Relaxed structures: PtPdAgGa

The amount of Zn in PtPdAgGa was varied, by putting it in place of one Pt atom in cells of 40 and 16 atoms. In each cell the atoms and the lattice relaxed.

PtPdAgGa (P4mm), relaxed in LDA (GPAW):
{"group": "P4mm", "cell": {"a": 2.872, "c": 7.065}, "sites": [["Ag", "1b", 0.5, 0.5, 0.2781], ["Ga", "1b", 0.5, 0.5, 0.7841], ["Pd", "1a", 0, 0, 0.0033], ["Pt", "1a", 0, 0, 0.5585]]}

PtPdAgGa (P4mm), relaxed in r2SCAN+D3(BJ)+SOC (our DFT code):
{"group": "P4mm", "cell": {"a": 2.892, "c": 7.168}, "sites": [["Ag", "1b", 0.5, 0.5, 0.2783], ["Ga", "1b", 0.5, 0.5, 0.783], ["Pd", "1a", 0, 0, 0.0013], ["Pt", "1a", 0, 0, 0.5615]]}

PtPdAgGa (P4mm), relaxed in HSE06 (our DFT code):
{"group": "P4mm", "cell": {"a": 2.919, "c": 7.219}, "sites": [["Ag", "1b", 0.5, 0.5, 0.2792], ["Ga", "1b", 0.5, 0.5, 0.7823], ["Pd", "1a", 0, 0, 0.9983], ["Pt", "1a", 0, 0, 0.5643]]}

PtPdAgGa (P4mm), relaxed in HISS (our DFT code):
{"group": "P4mm", "cell": {"a": 2.912, "c": 7.205}, "sites": [["Ag", "1b", 0.5, 0.5, 0.2793], ["Ga", "1b", 0.5, 0.5, 0.782], ["Pd", "1a", 0, 0, 0.9971], ["Pt", "1a", 0, 0, 0.5657]]}

Zn substituting for Pt in PtPdAgGa (P4mm), 10% Zn, relaxed in r2SCAN (our DFT code):
{"group": "I4", "cell": {"a": 9.18, "c": 14.536}, "sites": [["Ag", "4b", 0, 0.5, 0.1412], ["Ag", "8c", 0.0995, 0.2019, 0.6409], ["Ag", "8c", 0.1021, 0.2022, 0.1373], ["Ga", "4b", 0, 0.5, 0.39], ["Ga", "8c", 0.1005, 0.1989, 0.3955], ["Ga", "8c", 0.1007, 0.2017, 0.8902], ["Pd", "2a", 0, 0, 0.5017], ["Pd", "2a", 0, 0, 0.9993], ["Pd", "8c", 0.0986, 0.701, 0], ["Pd", "8c", 0.0988, 0.6986, 0.5005], ["Pt", "2a", 0, 0, 0.7817], ["Pt", "8c", 0.0945, 0.7109, 0.2832], ["Pt", "8c", 0.1011, 0.6996, 0.7823], ["Zn", "2a", 0, 0, 0.2554]]}

Zn substituting for Pt in PtPdAgGa (P4mm), 10% Zn, relaxed in PBEsol (our DFT code):
{"group": "I4", "cell": {"a": 9.109, "c": 14.44}, "sites": [["Ag", "4b", 0, 0.5, 0.141], ["Ag", "8c", 0.0996, 0.2017, 0.6409], ["Ag", "8c", 0.1021, 0.2022, 0.1375], ["Ga", "4b", 0, 0.5, 0.3908], ["Ga", "8c", 0.1002, 0.1986, 0.3951], ["Ga", "8c", 0.1007, 0.2013, 0.891], ["Pd", "2a", 0, 0, 0.0007], ["Pd", "2a", 0, 0, 0.5031], ["Pd", "8c", 0.0988, 0.7006, 0.0011], ["Pd", "8c", 0.0988, 0.6993, 0.5015], ["Pt", "2a", 0, 0, 0.7804], ["Pt", "8c", 0.0955, 0.7094, 0.2816], ["Pt", "8c", 0.101, 0.6994, 0.7808], ["Zn", "2a", 0, 0, 0.2546]]}

Zn substituting for Pt in PtPdAgGa (P4mm), 10% Zn, relaxed in r2SCAN+D3(BJ)+SOC (our DFT code):
{"group": "I4", "cell": {"a": 9.116, "c": 14.439}, "sites": [["Ag", "4b", 0, 0.5, 0.141], ["Ag", "8c", 0.0997, 0.2018, 0.6407], ["Ag", "8c", 0.1018, 0.2018, 0.1375], ["Ga", "4b", 0, 0.5, 0.3905], ["Ga", "8c", 0.1002, 0.1986, 0.395], ["Ga", "8c", 0.1007, 0.2015, 0.8906], ["Pd", "2a", 0, 0, 0.5023], ["Pd", "2a", 0, 0, 0.9999], ["Pd", "8c", 0.0989, 0.7008, 0.0006], ["Pd", "8c", 0.0989, 0.6989, 0.5012], ["Pt", "2a", 0, 0, 0.781], ["Pt", "8c", 0.0952, 0.7097, 0.2823], ["Pt", "8c", 0.101, 0.6995, 0.7814], ["Zn", "2a", 0, 0, 0.2562]]}

Zn substituting for Pt in PtPdAgGa (P4mm), 10% Zn, relaxed in HSE06 (our DFT code):
{"group": "I4", "cell": {"a": 9.221, "c": 14.512}, "sites": [["Ag", "4b", 0, 0.5, 0.1415], ["Ag", "8c", 0.0994, 0.202, 0.6412], ["Ag", "8c", 0.1025, 0.2027, 0.1373], ["Ga", "4b", 0, 0.5, 0.3899], ["Ga", "8c", 0.1006, 0.2018, 0.89], ["Ga", "8c", 0.1008, 0.1992, 0.3959], ["Pd", "2a", 0, 0, 0.5011], ["Pd", "2a", 0, 0, 0.9983], ["Pd", "8c", 0.0983, 0.7013, 0.9991], ["Pd", "8c", 0.0987, 0.6985, 0.4994], ["Pt", "2a", 0, 0, 0.7825], ["Pt", "8c", 0.0944, 0.7104, 0.284], ["Pt", "8c", 0.1017, 0.6997, 0.7829], ["Zn", "2a", 0, 0, 0.2558]]}

Zn substituting for Pt in PtPdAgGa (P4mm), 25% Zn, relaxed in r2SCAN (our DFT code):
{"group": "I4mm", "cell": {"a": 5.837, "c": 14.389}, "sites": [["Ag", "8c", 0.2469, 0.2469, 0.3599], ["Ga", "8c", 0.2487, 0.2487, 0.1063], ["Pd", "2a", 0, 0, 0.5048], ["Pd", "2a", 0, 0, 0.9958], ["Pd", "4b", 0, 0.5, 0.4986], ["Pt", "2a", 0, 0, 0.2163], ["Pt", "4b", 0, 0.5, 0.2154], ["Zn", "2a", 0, 0, 0.7422]]}

Zn substituting for Pt in PtPdAgGa (P4mm), 25% Zn, relaxed in PBEsol (our DFT code):
{"group": "I4mm", "cell": {"a": 5.797, "c": 14.282}, "sites": [["Ag", "8c", 0.2469, 0.2469, 0.3598], ["Ga", "8c", 0.2492, 0.2492, 0.1062], ["Pd", "2a", 0, 0, 0.5028], ["Pd", "2a", 0, 0, 0.9951], ["Pd", "4b", 0, 0.5, 0.4977], ["Pt", "2a", 0, 0, 0.2175], ["Pt", "4b", 0, 0.5, 0.217], ["Zn", "2a", 0, 0, 0.7431]]}

Zn substituting for Pt in PtPdAgGa (P4mm), 25% Zn, relaxed in LDA (GPAW):
{"group": "I4mm", "cell": {"a": 5.746, "c": 14.133}, "sites": [["Ag", "8c", 0.2471, 0.2471, 0.3599], ["Ga", "8c", 0.2498, 0.2498, 0.1059], ["Pd", "2a", 0, 0, 0.5019], ["Pd", "2a", 0, 0, 0.9948], ["Pd", "4b", 0, 0.5, 0.4972], ["Pt", "2a", 0, 0, 0.2181], ["Pt", "4b", 0, 0.5, 0.2177], ["Zn", "2a", 0, 0, 0.7444]]}

Zn substituting for Pt in PtPdAgGa (P4mm), 25% Zn, relaxed in r2SCAN+D3(BJ)+SOC (our DFT code):
{"group": "I4mm", "cell": {"a": 5.79, "c": 14.325}, "sites": [["Ag", "8c", 0.2475, 0.2475, 0.3598], ["Ga", "8c", 0.2495, 0.2495, 0.1066], ["Pd", "2a", 0, 0, 0.5032], ["Pd", "2a", 0, 0, 0.9959], ["Pd", "4b", 0, 0.5, 0.4981], ["Pt", "2a", 0, 0, 0.2171], ["Pt", "4b", 0, 0.5, 0.2164], ["Zn", "2a", 0, 0, 0.7413]]}

Zn substituting for Pt in PtPdAgGa (P4mm), 25% Zn, relaxed in HSE06 (our DFT code):
{"group": "I4mm", "cell": {"a": 5.873, "c": 14.345}, "sites": [["Ag", "8c", 0.2459, 0.2459, 0.3599], ["Ga", "8c", 0.2477, 0.2477, 0.1059], ["Pd", "2a", 0, 0, 0.5065], ["Pd", "2a", 0, 0, 0.9957], ["Pd", "4b", 0, 0.5, 0.4998], ["Pt", "2a", 0, 0, 0.2155], ["Pt", "4b", 0, 0.5, 0.2147], ["Zn", "2a", 0, 0, 0.7422]]}

Zn substituting for Pt in PtPdAgGa (P4mm), 25% Zn, relaxed in HISS (our DFT code):
{"group": "I4mm", "cell": {"a": 5.862, "c": 14.297}, "sites": [["Ag", "8c", 0.2461, 0.2461, 0.3598], ["Ga", "8c", 0.2477, 0.2477, 0.106], ["Pd", "2a", 0, 0, 0.507], ["Pd", "2a", 0, 0, 0.9963], ["Pd", "4b", 0, 0.5, 0.0004], ["Pt", "2a", 0, 0, 0.2148], ["Pt", "4b", 0, 0.5, 0.2142], ["Zn", "2a", 0, 0, 0.741]]}
